Relaxed structures: ScS

In ScS, every S atom was replaced by N, As or Se. Each began in the structure of ScS, and the atoms and the lattice relaxed within its symmetry.

ScS (Fm-3m), relaxed in PBE (GPAW):
{"group": "Fm-3m", "cell": {"a": 5.213}, "sites": [["S", "4a", 0, 0, 0], ["Sc", "4b", 0, 0, 0.5]]}

ScAs (Fm-3m), held on the lattice of ScS, relaxed in PBEsol (VASP):
{"group": "Fm-3m", "cell": {"a": 5.152}, "sites": [["As", "4a", 0, 0, 0], ["Sc", "4b", 0, 0, 0.5]]}

ScAs (Fm-3m), held on the lattice of ScS, relaxed in PBE (GPAW):
{"group": "Fm-3m", "cell": {"a": 5.213}, "sites": [["As", "4a", 0, 0, 0], ["Sc", "4b", 0, 0, 0.5]]}

ScAs (Fm-3m), held on the lattice of ScS, relaxed in r2SCAN (VASP):
{"group": "Fm-3m", "cell": {"a": 5.217}, "sites": [["As", "4a", 0, 0, 0], ["Sc", "4b", 0, 0, 0.5]]}
